Relaxed structures: GeBi2Se4

In GeBi2Se4 at 1.5 GPa, every Se atom was replaced by S or Te. Each began in the structure of GeBi2Se4, and the atoms and the lattice relaxed at 1.5 GPa within its symmetry.

GeBi2Se4 (R-3m), at 1.5 GPa, relaxed in rev-vdW-DF2 (VASP):
{"group": "R-3m", "cell": {"a": 4.086, "c": 38.082}, "sites": [["Bi", "6c", 0, 0, 0.4257], ["Ge", "3a", 0, 0, 0], ["Se", "6c", 0, 0, 0.1347], ["Se", "6c", 0, 0, 0.2925]]}

GeBi2S4 (R-3m), at 1.5 GPa, relaxed in r2SCAN+rVV10 (our DFT code):
{"group": "R-3m", "cell": {"a": 3.932, "c": 36.802}, "sites": [["Bi", "6c", 0, 0, 0.425], ["Ge", "3a", 0, 0, 0], ["S", "6c", 0, 0, 0.1316], ["S", "6c", 0, 0, 0.2931]]}

GeBi2S4 (R-3m), at 1.5 GPa, relaxed in rVV10 (our DFT code):
{"group": "R-3m", "cell": {"a": 4.005, "c": 36.856}, "sites": [["Bi", "6c", 0, 0, 0.4265], ["Ge", "3a", 0, 0, 0], ["S", "6c", 0, 0, 0.1334], ["S", "6c", 0, 0, 0.2922]]}

GeBi2S4 (R-3m), at 1.5 GPa, relaxed in LDA (CP2K):
{"group": "R-3m", "cell": {"a": 3.889, "c": 35.517}, "sites": [["Bi", "6c", 0, 0, 0.4266], ["Ge", "3a", 0, 0, 0], ["S", "6c", 0, 0, 0.1356], ["S", "6c", 0, 0, 0.2929]]}

GeBi2Te4 (R-3m), at 1.5 GPa, relaxed in r2SCAN+rVV10 (our DFT code):
{"group": "R-3m", "cell": {"a": 4.294, "c": 41.078}, "sites": [["Bi", "6c", 0, 0, 0.4236], ["Ge", "3a", 0, 0, 0], ["Te", "6c", 0, 0, 0.1328], ["Te", "6c", 0, 0, 0.2936]]}

GeBi2Te4 (R-3m), at 1.5 GPa, relaxed in rVV10 (our DFT code):
{"group": "R-3m", "cell": {"a": 4.388, "c": 41.153}, "sites": [["Bi", "6c", 0, 0, 0.425], ["Ge", "3a", 0, 0, 0], ["Te", "6c", 0, 0, 0.1347], ["Te", "6c", 0, 0, 0.2927]]}

GeBi2Te4 (R-3m), at 1.5 GPa, relaxed in LDA (CP2K):
{"group": "R-3m", "cell": {"a": 4.265, "c": 39.994}, "sites": [["Bi", "6c", 0, 0, 0.4247], ["Ge", "3a", 0, 0, 0], ["Te", "6c", 0, 0, 0.1352], ["Te", "6c", 0, 0, 0.2932]]}
